Relaxed structures: GaPb3

Biaxial strain was applied to GaPb3 in the (0001) plane. Positive strain is tensile. The atoms and the rest of the lattice relaxed, so that the only stress is the imposed one.

GaPb3 (P63/mmc), relaxed in SCAN (VASP):
{"group": "P6_3/mmc", "cell": {"a": 6.734, "c": 5.733}, "sites": [["Ga", "2d", "1/3", "2/3", 0.75], ["Pb", "6h", 0.1688, 0.3377, 0.25]]}

GaPb3 (P63/mmc), +1% biaxial strain in the (0001) plane, relaxed in PBE (VASP):
{"group": "P6_3/mmc", "cell": {"a": 6.911, "c": 5.743}, "sites": [["Ga", "2d", "1/3", "2/3", 0.75], ["Pb", "6h", 0.1689, 0.3378, 0.25]]}

GaPb3 (P63/mmc), +1% biaxial strain in the (0001) plane, relaxed in SCAN (VASP):
{"group": "P6_3/mmc", "cell": {"a": 6.801, "c": 5.704}, "sites": [["Ga", "2d", "1/3", "2/3", 0.75], ["Pb", "6h", 0.1691, 0.3381, 0.25]]}

GaPb3 (P63/mmc), +2% biaxial strain in the (0001) plane, relaxed in PBE (VASP):
{"group": "P6_3/mmc", "cell": {"a": 6.98, "c": 5.695}, "sites": [["Ga", "2d", "1/3", "2/3", 0.75], ["Pb", "6h", 0.1693, 0.3385, 0.25]]}

GaPb3 (P63/mmc), +2% biaxial strain in the (0001) plane, relaxed in SCAN (VASP):
{"group": "P6_3/mmc", "cell": {"a": 6.868, "c": 5.644}, "sites": [["Ga", "2d", "1/3", "2/3", 0.75], ["Pb", "6h", 0.1695, 0.339, 0.25]]}

GaPb3 (P63/mmc), +3% biaxial strain in the (0001) plane, relaxed in PBE (VASP):
{"group": "P6_3/mmc", "cell": {"a": 7.048, "c": 5.63}, "sites": [["Ga", "2d", "1/3", "2/3", 0.75], ["Pb", "6h", 0.1698, 0.3395, 0.25]]}

GaPb3 (P63/mmc), +3% biaxial strain in the (0001) plane, relaxed in SCAN (VASP):
{"group": "P6_3/mmc", "cell": {"a": 6.936, "c": 5.573}, "sites": [["Ga", "2d", "1/3", "2/3", 0.75], ["Pb", "6h", 0.1701, 0.3402, 0.25]]}

GaPb3 (P63/mmc), +3% biaxial strain in the (0001) plane, other dimensions held, relaxed in PBE (VASP):
{"group": "P6_3/mmc", "cell": {"a": 7.048, "c": 5.783}, "sites": [["Ga", "2d", "1/3", "2/3", 0.75], ["Pb", "6h", 0.1689, 0.3378, 0.25]]}

GaPb3 (P63/mmc), +3% biaxial strain in the (0001) plane, other dimensions held, relaxed in SCAN (VASP):
{"group": "P6_3/mmc", "cell": {"a": 6.936, "c": 5.734}, "sites": [["Ga", "2d", "1/3", "2/3", 0.75], ["Pb", "6h", 0.1691, 0.3382, 0.25]]}
